Relaxed structures: GeS

A uniaxial stress strained a sheet of GeS along a shortest lattice vector. Positive strain is tensile. The atoms and the rest of the lattice relaxed, so that the only stress is the imposed one.

A sheet of GeS, -1.5% uniaxial strain along a shortest lattice vector, relaxed in PBE (VASP) (doubtful):
4
Lattice="3.5831 0 0 0 4.6153 0 0 0 15.6803" pbc="T T F"
Ge 2.687 3.991 6.548
S 0.896 2.346 6.794
S 2.687 0.039 8.887
Ge 0.896 1.684 9.132

A sheet of GeS, -0.75% uniaxial strain along a shortest lattice vector, relaxed in PBE (VASP) (doubtful):
4
Lattice="3.6104 0 0 0 4.5667 0 0 0 15.6803" pbc="T T F"
Ge 2.708 3.957 6.551
S 0.903 2.313 6.787
S 2.708 0.03 8.893
Ge 0.903 1.674 9.129

A sheet of GeS, +0.75% uniaxial strain along a shortest lattice vector, relaxed in PBE (VASP) (doubtful):
4
Lattice="3.6649 0 0 0 4.4704 0 0 0 15.6803" pbc="T T F"
Ge 2.749 3.89 6.561
S 0.916 2.248 6.773
S 2.749 0.013 8.907
Ge 0.916 1.655 9.12

A sheet of GeS, +1.5% uniaxial strain along a shortest lattice vector, relaxed in PBE (VASP) (doubtful):
4
Lattice="3.6922 0 0 0 4.4244 0 0 0 15.6803" pbc="T T F"
Ge 2.769 3.859 6.566
S 0.923 2.217 6.766
S 2.769 0.005 8.914
Ge 0.923 1.646 9.114

A sheet of GeS, +1.5% uniaxial strain along a shortest lattice vector, relaxed in r2SCAN (GPAW):
4
Lattice="3.5875 0 0 0 4.5909 0 0 0 15.6803" pbc="T T F"
Ge 2.691 3.953 6.538
S 0.897 2.351 6.838
S 2.691 0.055 8.842
Ge 0.897 1.658 9.142

A sheet of GeS, +1.5% uniaxial strain along a shortest lattice vector, other dimensions held, relaxed in PBE (VASP) (doubtful):
4
Lattice="3.6922 0 0 0 4.5153 0 0 0 15.6803" pbc="T T F"
Ge 2.769 3.919 6.562
S 0.923 2.282 6.78
S 2.769 0.024 8.9
Ge 0.923 1.661 9.118
